Relaxed structures: TiMoS3Te

In TiMoS3Te, one Mo atom in 6 (next to 6 S) was replaced by In or Bi. All runs used one cell of 36 atoms, in which the atoms and the lattice relaxed.

TiMoS3Te (P3m1), relaxed in r2SCAN+D3(BJ) (VASP):
{"group": "P3m1", "cell": {"a": 3.323, "c": 25.31}, "sites": [["Mo", "1a", 0, 0, 0.1196], ["Mo", "1b", "1/3", "2/3", 0.3826], ["S", "1a", 0, 0, 0.4407], ["S", "1a", 0, 0, 0.8226], ["S", "1a", 0, 0, 0.9409], ["S", "1b", "1/3", "2/3", 0.06], ["S", "1b", "1/3", "2/3", 0.1792], ["S", "1b", "1/3", "2/3", 0.5587], ["Te", "1a", 0, 0, 0.3073], ["Te", "1b", "1/3", "2/3", 0.6932], ["Ti", "1a", 0, 0, 0.6132], ["Ti", "1b", "1/3", "2/3", 0.882]]}

TiMoS3Te (P3m1), relaxed in rev-vdW-DF2 (VASP):
{"group": "P3m1", "cell": {"a": 3.313, "c": 25.3}, "sites": [["Mo", "1a", 0, 0, 0.8804], ["Mo", "1b", "1/3", "2/3", 0.6178], ["S", "1a", 0, 0, 0.0586], ["S", "1a", 0, 0, 0.1779], ["S", "1a", 0, 0, 0.5592], ["S", "1b", "1/3", "2/3", 0.4419], ["S", "1b", "1/3", "2/3", 0.8202], ["S", "1b", "1/3", "2/3", 0.9407], ["Te", "1a", 0, 0, 0.6942], ["Te", "1b", "1/3", "2/3", 0.3047], ["Ti", "1a", 0, 0, 0.3865], ["Ti", "1b", "1/3", "2/3", 0.118]]}

In substituting for Mo (next to 6 S) in TiMoS3Te (P3m1), 1 in 6, relaxed in r2SCAN+D3(BJ) (VASP):
{"group": "P31m", "cell": {"a": 5.867, "c": 24.984}, "sites": [["In", "1a", 0, 0, 0.119], ["Mo", "2b", "1/3", "2/3", 0.1217], ["Mo", "3c", 0, 0.6663, 0.3825], ["S", "1a", 0, 0, 0.4397], ["S", "1a", 0, 0, 0.8224], ["S", "1a", 0, 0, 0.9412], ["S", "2b", "1/3", "2/3", 0.4399], ["S", "2b", "1/3", "2/3", 0.8222], ["S", "2b", "1/3", "2/3", 0.9406], ["S", "3c", 0, 0.629, 0.0597], ["S", "3c", 0, 0.6347, 0.1833], ["S", "3c", 0, 0.6667, 0.5583], ["Te", "1a", 0, 0, 0.3067], ["Te", "2b", "1/3", "2/3", 0.3069], ["Te", "3c", 0, 0.6667, 0.6917], ["Ti", "1a", 0, 0, 0.6121], ["Ti", "2b", "1/3", "2/3", 0.6121], ["Ti", "3c", 0, 0.6666, 0.8819]]}

In substituting for Mo (next to 6 S) in TiMoS3Te (P3m1), 1 in 6, relaxed in rev-vdW-DF2 (VASP):
{"group": "P31m", "cell": {"a": 5.852, "c": 24.963}, "sites": [["In", "1a", 0, 0, 0.1185], ["Mo", "2b", "1/3", "2/3", 0.1213], ["Mo", "3c", 0, 0.6667, 0.3825], ["S", "1a", 0, 0, 0.4405], ["S", "1a", 0, 0, 0.8217], ["S", "1a", 0, 0, 0.9417], ["S", "2b", "1/3", "2/3", 0.4406], ["S", "2b", "1/3", "2/3", 0.8214], ["S", "2b", "1/3", "2/3", 0.9409], ["S", "3c", 0, 0.6267, 0.0582], ["S", "3c", 0, 0.6333, 0.1838], ["S", "3c", 0, 0.6666, 0.5579], ["Te", "1a", 0, 0, 0.3055], ["Te", "2b", "1/3", "2/3", 0.306], ["Te", "3c", 0, 0.6667, 0.6938], ["Ti", "1a", 0, 0, 0.6124], ["Ti", "2b", "1/3", "2/3", 0.6125], ["Ti", "3c", 0, 0.6667, 0.8818]]}

Bi substituting for Mo (next to 6 S) in TiMoS3Te (P3m1), 1 in 6, relaxed in r2SCAN+D3(BJ) (VASP):
{"group": "P31m", "cell": {"a": 5.919, "c": 24.931}, "sites": [["Bi", "1a", 0, 0, 0.1181], ["Mo", "2b", "1/3", "2/3", 0.1214], ["Mo", "3c", 0, 0.6668, 0.3831], ["S", "1a", 0, 0, 0.4402], ["S", "1a", 0, 0, 0.8222], ["S", "1a", 0, 0, 0.9409], ["S", "2b", "1/3", "2/3", 0.4403], ["S", "2b", "1/3", "2/3", 0.822], ["S", "2b", "1/3", "2/3", 0.9401], ["S", "3c", 0, 0.6123, 0.0589], ["S", "3c", 0, 0.6193, 0.1831], ["S", "3c", 0, 0.6666, 0.5588], ["Te", "1a", 0, 0, 0.3075], ["Te", "2b", "1/3", "2/3", 0.3081], ["Te", "3c", 0, 0.6667, 0.6915], ["Ti", "1a", 0, 0, 0.6122], ["Ti", "2b", "1/3", "2/3", 0.6123], ["Ti", "3c", 0, 0.6668, 0.8815]]}

Bi substituting for Mo (next to 6 S) in TiMoS3Te (P3m1), 1 in 6, relaxed in rev-vdW-DF2 (VASP):
{"group": "P31m", "cell": {"a": 5.908, "c": 24.871}, "sites": [["Bi", "1a", 0, 0, 0.1177], ["Mo", "2b", "1/3", "2/3", 0.1211], ["Mo", "3c", 0, 0.6669, 0.3828], ["S", "1a", 0, 0, 0.4406], ["S", "1a", 0, 0, 0.8217], ["S", "1a", 0, 0, 0.9416], ["S", "2b", "1/3", "2/3", 0.4407], ["S", "2b", "1/3", "2/3", 0.8214], ["S", "2b", "1/3", "2/3", 0.9406], ["S", "3c", 0, 0.6104, 0.0576], ["S", "3c", 0, 0.6186, 0.1838], ["S", "3c", 0, 0.6666, 0.5585], ["Te", "1a", 0, 0, 0.306], ["Te", "2b", "1/3", "2/3", 0.3067], ["Te", "3c", 0, 0.6667, 0.6935], ["Ti", "1a", 0, 0, 0.6125], ["Ti", "2b", "1/3", "2/3", 0.6126], ["Ti", "3c", 0, 0.6669, 0.8816]]}
